Crystal record: TaNb (Cmme)

The starting structure is that of Ta (Im-3m), with 1/2 of the Ta replaced by Nb in one ordered arrangement.

The geometry is from PBE (Quantum ESPRESSO, 50 Ry cutoff) under symmetry constraints. Values from the machine-learned potential SevenNet-0 follow a separate relaxation.

Computing times, on virtual CPUs of a shared server
Method | k-points | One run
PBE (Quantum ESPRESSO) | 14×14×4 | 2.2 min on 8 CPUs
SevenNet-0 | n/a | under 1 s on 1 CPU
One run is the wall time to compute the 4-atom cell from scratch, at fixed geometry with those k-points, plus any analysis of its bands, orbitals and charges, which differs between methods.

The density of states is a broadened average over interpolated bands, and can be 20% or more from the value at the Fermi level itself. The Fermi velocity is from interpolated bands, which at times puts it 10 to 20% too low. The k-mesh alone can make changes of about 3% in the density of states, so its trend here is hardly resolved.

The crystal is orthorhombic (Cmme). Its primitive cell in extended XYZ format, in Å:
4
Lattice="1.6567 -2.3435 0 1.6567 2.3435 0 0 0 9.3757" pbc="T T T"
Nb 1.657 -1.172 8.201
Nb 1.657 1.172 1.175
Ta 1.657 1.172 5.857
Ta 1.657 -1.172 3.519

At 0 K, PBE in the program GPAW finds no imaginary vibration at the zone centre, though SevenNet-0 finds almost no stiffness against one strain.

Property | PBE | SevenNet-0
Formation energy (eV/atom) | −0.001 | −0.009
Volume per atom (Å³) | 18.20 | 18.29
Density of states at E_F (states/eV per atom) | 1.43 | n/a
Highest phonon at Γ (cm⁻¹) | n/a | 140
Mean Fermi velocity (10⁵ m/s) | 4.4 | n/a

It has no band gap in PBE, and the states at the Fermi level are mainly Nb d and Ta d.